Relaxed structures: Ga2S3

In Ga2S3, every Ga atom was replaced by Al or In. Each began in the structure of Ga2S3, and the atoms and the lattice relaxed within its symmetry.

Ga2S3 (Cc), relaxed in PBEsol:
{"group": "Cc", "cell": {"a": 11.122, "b": 6.393, "c": 7.004, "beta": 121.02}, "sites": [["Ga", "4a", 0.2973, 0.4332, 0.8806], ["Ga", "4a", 0.4564, 0.0968, 0.3716], ["S", "4a", 0.0034, 0.0865, 0.017], ["S", "4a", 0.1593, 0.4037, 0.4949], ["S", "4a", 0.3225, 0.0836, 0.9869]]}

Al2S3 (Cc), relaxed in PBEsol:
{"group": "Cc", "cell": {"a": 11.17, "b": 6.409, "c": 6.98, "beta": 121.61}, "sites": [["Al", "4a", 0.2981, 0.4318, 0.8877], ["Al", "4a", 0.4555, 0.0964, 0.3724], ["S", "4a", 0.16, 0.4131, 0.4997], ["S", "4a", 0.326, 0.0839, 0.9871], ["S", "4a", 0.4994, 0.4142, 0.504]]}

In2S3 (Cc), relaxed in PBEsol:
{"group": "Cc", "cell": {"a": 11.969, "b": 6.936, "c": 7.35, "beta": 123.45}, "sites": [["In", "4a", 0.3191, 0.4249, 0.96], ["In", "4a", 0.4607, 0.0812, 0.3892], ["S", "4a", 0.1621, 0.3887, 0.5172], ["S", "4a", 0.3095, 0.0601, 0.9821], ["S", "4a", 0.4876, 0.4327, 0.4025]]}

Al2S3 (Cc), held on the lattice of Ga2S3, relaxed in PBEsol:
{"group": "Cc", "cell": {"a": 11.122, "b": 6.393, "c": 7.004, "beta": 121.02}, "sites": [["Al", "4a", 0.2975, 0.4316, 0.8859], ["Al", "4a", 0.4554, 0.0965, 0.3719], ["S", "4a", 0.1603, 0.4125, 0.5009], ["S", "4a", 0.3264, 0.0838, 0.9892], ["S", "4a", 0.4993, 0.4148, 0.5031]]}
